Relaxed structures: LaB6

In LaB6, every La atom was replaced by Ca, Y or Ba. Each began in the structure of LaB6, and the atoms and the lattice relaxed within its symmetry.

YB6 (Pm-3m), held on the lattice of LaB6, relaxed in PBEsol (Quantum ESPRESSO):
{"group": "Pm-3m", "cell": {"a": 4.131}, "sites": [["B", "6f", 0.1993, 0.5, 0.5], ["Y", "1a", 0, 0, 0]]}
